Relaxed structures: WMoS4

In a sheet of WMoS4, one W atom in 6 was replaced by V or In. All runs used one cell of 36 atoms, in which the atoms and the in-plane lattice relaxed.

V substituting for W in a sheet of WMoS4, 1 in 6, spin-polarized, relaxed in PBE (GPAW):
36
Lattice="9.5664 5.5241 0 -9.5664 5.5241 0 0 0 16.1392" pbc="T T F"
S -3.181 1.849 6.504
S 3.181 1.849 6.504
S 0 1.88 6.534
S -4.783 4.606 6.506
S -1.564 4.586 6.535
S 1.564 4.586 6.535
S 4.783 4.606 6.506
S -3.192 7.367 6.504
S 0 7.359 6.504
S 3.192 7.367 6.504
S -1.591 10.126 6.506
S 1.591 10.126 6.506
Mo -1.589 0.926 8.07
Mo 1.589 0.926 8.07
W -3.187 3.682 8.07
V 0 3.679 8.07
W 3.187 3.682 8.07
Mo -1.599 6.449 8.07
Mo 1.599 6.449 8.07
Mo -4.789 6.455 8.07
Mo 4.789 6.455 8.07
W -3.189 9.201 8.07
W 0 9.195 8.07
W 3.189 9.201 8.07
S -3.181 1.849 9.635
S 3.181 1.849 9.635
S 0 1.88 9.605
S -4.783 4.606 9.633
S -1.564 4.586 9.604
S 1.564 4.586 9.604
S 4.783 4.606 9.633
S -3.192 7.367 9.635
S 0 7.359 9.635
S 3.192 7.367 9.635
S -1.591 10.126 9.633
S 1.591 10.126 9.633

In substituting for W in a sheet of WMoS4, 1 in 6, spin-polarized, relaxed in PBE (GPAW):
36
Lattice="9.7005 5.6077 0 -9.7005 5.6077 0 0 0 16.1392" pbc="T T F"
S 0 1.663 6.481
S -3.19 1.903 6.533
S 3.19 1.903 6.533
S -4.91 4.711 6.503
S 4.91 4.711 6.503
S -1.793 4.775 6.48
S 1.793 4.775 6.48
S 0 7.432 6.529
S -3.295 7.512 6.501
S 3.295 7.512 6.501
S -1.614 10.206 6.503
S 1.614 10.206 6.503
In 0 3.737 8.07
W -3.332 3.787 8.07
W 3.332 3.787 8.07
Mo -8.081 6.434 8.07
Mo 8.081 6.434 8.07
Mo -4.89 6.573 8.07
Mo -1.708 6.611 8.07
Mo 1.708 6.611 8.07
Mo 4.89 6.573 8.07
W -3.235 9.34 8.07
W 0 9.293 8.07
W 3.235 9.34 8.07
S -3.19 1.903 9.606
S 3.19 1.903 9.606
S -4.91 4.711 9.636
S 4.91 4.711 9.636
S 0 7.432 9.61
S -3.295 7.512 9.638
S 3.295 7.512 9.638
S -1.614 10.206 9.636
S 1.614 10.206 9.636
S 0 1.663 9.658
S -1.793 4.775 9.66
S 1.793 4.775 9.66
